Ni6Zn2Ge (P-62m)

The starting structure is a calculated one from the Alexandria database (agm005760337).

Method
Our DFT code relaxed the cell in r2SCAN, with our DFT code's soft PAW datasets, plane waves to 500 eV, Gaussian smearing of 0.1 eV. That geometry also served for the hybrid HSE06 (our DFT code). A copy was also relaxed with PBEsol (our DFT code) and the machine-learned potential PET-OMat-S.

Computing times, on virtual CPUs of a shared AMD EPYC server
Method | k-points | One run
r2SCAN (our DFT code) | 6×6×13 | 73 s on 1 CPU
r2SCAN (GPAW) | 6×6×13 | not given
PBEsol (our DFT code) | 6×6×13 | 55 s on 1 CPU
r2SCAN+rVV10 (our DFT code) | 6×6×13 | 43 s on 1 CPU
HSE06 (our DFT code) | 6×6×12 | 74 s on 8 CPUs
PET-OMat-S | n/a | under 1 s on 1 CPU
PBEsol+DMFT (w2dynamics) | 14×6×6 | not given
One run is the wall time to compute the 9-atom cell from scratch, at fixed geometry with those k-points, plus any analysis of its bands, orbitals and charges, which differs between methods. DMFT's k-points and times are for primitive cells, which can have fewer atoms, and one run covers its bands and all the iterations of its loop.

The properties listed below are for a state with no moment on Ni. HSE06 tends to make a metal's bands too wide and its moments too large, so a GGA is often nearer to measurement. The density of states is a broadened average over interpolated bands, and can be 20% or more from the value at the Fermi level itself.

Structure
The crystal is hexagonal (P-62m). Its primitive cell in POSCAR format:
Ni6Zn2Ge
1.0
6.7746 0 0
-3.3873 5.867 0
0 0 2.571
Ni Zn Ge
6 2 1
Direct
0.2953 0 0
0.7047 0.7047 0
0 0.2953 0
0.6335 0 0.5
0.3665 0.3665 0.5
0 0.6335 0.5
0.3333 0.6667 0
0.6667 0.3333 0
0 0 0.5

Properties
Property | r2SCAN | HSE06 | PBEsol | PET-OMat-S
Formation energy (eV/atom) | −0.120 | n/a | −0.183 | −0.155
Volume per atom (Å³) | 11.35 | n/a | 11.27 | 11.75
Bulk modulus (GPa) | n/a | n/a | 191 | 166
Density of states at E_F (states/eV per atom) | 0.71 | 0.46 | 0.75 | n/a
Shear modulus (GPa) | n/a | n/a | 67 | 58
Debye temperature from elasticity (K) | n/a | n/a | 405 | 379
Highest phonon at Γ (cm⁻¹) | n/a | n/a | 289 | 277

It has no band gap in r2SCAN, and the states at the Fermi level are mainly Ni d. It has none in HSE06 either. Dynamical mean-field theory (PBEsol+DMFT in w2dynamics; U = 8.5 eV and J = 0.93 eV on Ni d) describes the paramagnet at 600 K. Such results depend on U and J. The paramagnet is a Fermi liquid. It has a mass enhancement of 1.6 and no large unscreened d moment.

Stability
At 0 K, PBEsol finds no imaginary vibration at the zone centre.